Triclinic BaGe7As3P9 from first principles

BaGe7As3P9 was modelled from BaGe7P12 (R-3) by replacing 25% of the P by As in an ordered pattern.

Structure relaxed by r2SCAN in the program VASP. Also run on that structure: the hybrid HSE06 (VASP). Relaxed separately: PBEsol (GPAW).

Computing times, on virtual CPUs of a shared AMD EPYC server
Method | k-points | One run
r2SCAN (VASP) | 3×3×3 | not given
r2SCAN (GPAW) | 3×3×3 | 3.9 min on 8 CPUs
PBEsol (GPAW) | 3×3×3 | 4.5 min on 2 CPUs
SCAN+rVV10 (VASP) | 3×3×3 | not given
HSE06 (VASP) | 2×2×2 | not given
One run is the wall time to compute the 20-atom cell from scratch, at fixed geometry with those k-points, plus any analysis of its bands, orbitals and charges, which differs between methods.

The formation energy's elemental references include orthorhombic P.

Triclinic, P1 (No. 1), with a = 8.046 Å, b = 8.062 Å, c = 8.082 Å, α = 105.3°, β = 106.1°, γ = 106.1°
P (0.131, 0.718, 0.275), (0.871, 0.282, 0.724), (0.728, 0.866, 0.292), (0.712, 0.277, 0.144), (0.294, 0.726, 0.858), (0.784, 0.748, 0.507), (0.212, 0.255, 0.487), (0.510, 0.783, 0.743), (0.492, 0.213, 0.254)
As (0.262, 0.129, 0.715), (0.759, 0.516, 0.792), (0.241, 0.482, 0.203)
Ge (0.499, 0.498, 0.498), (0.619, 0.076, 0.445), (0.384, 0.921, 0.553), (0.449, 0.621, 0.073), (0.558, 0.385, 0.932), (0.078, 0.445, 0.615), (0.924, 0.560, 0.386)
Ba (0.993, 0.000, 0.006)

Property | Method and value
Band gap (eV) | r2SCAN gives 1.13, HSE06 gives 1.47, PBEsol gives 0.81
Formation energy (eV/atom) | r2SCAN gives −0.209, PBEsol gives −0.169
Volume per atom (Å³) | r2SCAN gives 22.48, PBEsol gives 21.84

In r2SCAN the gap is indirect; the valence edge is mainly P p and As p; the conduction edge is mainly P p and Ge s.

At 0 K, the machine-learned potential SevenNet-l3i5 finds no imaginary vibration at the zone centre. Its r2SCAN energy of mixing from BaGe7P12 and BaGe7As12 in the R-3 structure is +8 meV/atom.